Relaxed structures: InGa3Se3S

Hydrostatic pressure was applied to InGa3Se3S. The atoms and the lattice relaxed at each pressure.

InGa3Se3S (P3m1), relaxed in PBE+D3(BJ) (VASP):
{"group": "P3m1", "cell": {"a": 3.787, "c": 15.937}, "sites": [["Ga", "1a", 0, 0, 0.415], ["Ga", "1b", "1/3", "2/3", 0.0732], ["Ga", "1b", "1/3", "2/3", 0.9194], ["In", "1a", 0, 0, 0.5792], ["S", "1a", 0, 0, 0.8571], ["Se", "1a", 0, 0, 0.1466], ["Se", "1c", "2/3", "1/3", 0.341], ["Se", "1c", "2/3", "1/3", 0.6684]]}

InGa3Se3S (P3m1), relaxed in r2SCAN+rVV10 (VASP):
{"group": "P3m1", "cell": {"a": 3.773, "c": 16.134}, "sites": [["Ga", "1a", 0, 0, 0.4172], ["Ga", "1b", "1/3", "2/3", 0.071], ["Ga", "1b", "1/3", "2/3", 0.92], ["In", "1a", 0, 0, 0.5788], ["S", "1a", 0, 0, 0.8593], ["Se", "1a", 0, 0, 0.1424], ["Se", "1c", "2/3", "1/3", 0.3453], ["Se", "1c", "2/3", "1/3", 0.6659]]}

InGa3Se3S (P3m1), at 1 GPa, relaxed in PBE+D3(BJ) (VASP):
{"group": "P3m1", "cell": {"a": 3.763, "c": 15.644}, "sites": [["Ga", "1a", 0, 0, 0.4141], ["Ga", "1b", "1/3", "2/3", 0.0739], ["Ga", "1b", "1/3", "2/3", 0.918], ["In", "1a", 0, 0, 0.5805], ["S", "1a", 0, 0, 0.8544], ["Se", "1a", 0, 0, 0.1489], ["Se", "1c", "2/3", "1/3", 0.3385], ["Se", "1c", "2/3", "1/3", 0.6717]]}

InGa3Se3S (P3m1), at 2 GPa, relaxed in PBE+D3(BJ) (VASP):
{"group": "P3m1", "cell": {"a": 3.741, "c": 15.44}, "sites": [["Ga", "1a", 0, 0, 0.4134], ["Ga", "1b", "1/3", "2/3", 0.0744], ["Ga", "1b", "1/3", "2/3", 0.9172], ["In", "1a", 0, 0, 0.5811], ["S", "1a", 0, 0, 0.8526], ["Se", "1a", 0, 0, 0.1506], ["Se", "1c", "2/3", "1/3", 0.3366], ["Se", "1c", "2/3", "1/3", 0.674]]}

InGa3Se3S (P3m1), at 3 GPa, relaxed in PBE+D3(BJ) (VASP):
{"group": "P3m1", "cell": {"a": 3.721, "c": 15.281}, "sites": [["Ga", "1a", 0, 0, 0.4128], ["Ga", "1b", "1/3", "2/3", 0.0749], ["Ga", "1b", "1/3", "2/3", 0.9168], ["In", "1a", 0, 0, 0.5815], ["S", "1a", 0, 0, 0.8512], ["Se", "1a", 0, 0, 0.1521], ["Se", "1c", "2/3", "1/3", 0.3351], ["Se", "1c", "2/3", "1/3", 0.6757]]}

InGa3Se3S (P3m1), at 4 GPa, relaxed in PBE+D3(BJ) (VASP):
{"group": "P3m1", "cell": {"a": 3.702, "c": 15.153}, "sites": [["Ga", "1a", 0, 0, 0.4123], ["Ga", "1b", "1/3", "2/3", 0.0753], ["Ga", "1b", "1/3", "2/3", 0.9164], ["In", "1a", 0, 0, 0.5817], ["S", "1a", 0, 0, 0.8502], ["Se", "1a", 0, 0, 0.1533], ["Se", "1c", "2/3", "1/3", 0.3338], ["Se", "1c", "2/3", "1/3", 0.6771]]}

InGa3Se3S (P3m1), at 4 GPa, relaxed in r2SCAN+rVV10 (VASP):
{"group": "P3m1", "cell": {"a": 3.698, "c": 15.289}, "sites": [["Ga", "1a", 0, 0, 0.4132], ["Ga", "1b", "1/3", "2/3", 0.0743], ["Ga", "1b", "1/3", "2/3", 0.9175], ["In", "1a", 0, 0, 0.5809], ["S", "1a", 0, 0, 0.853], ["Se", "1a", 0, 0, 0.1502], ["Se", "1c", "2/3", "1/3", 0.3369], ["Se", "1c", "2/3", "1/3", 0.674]]}
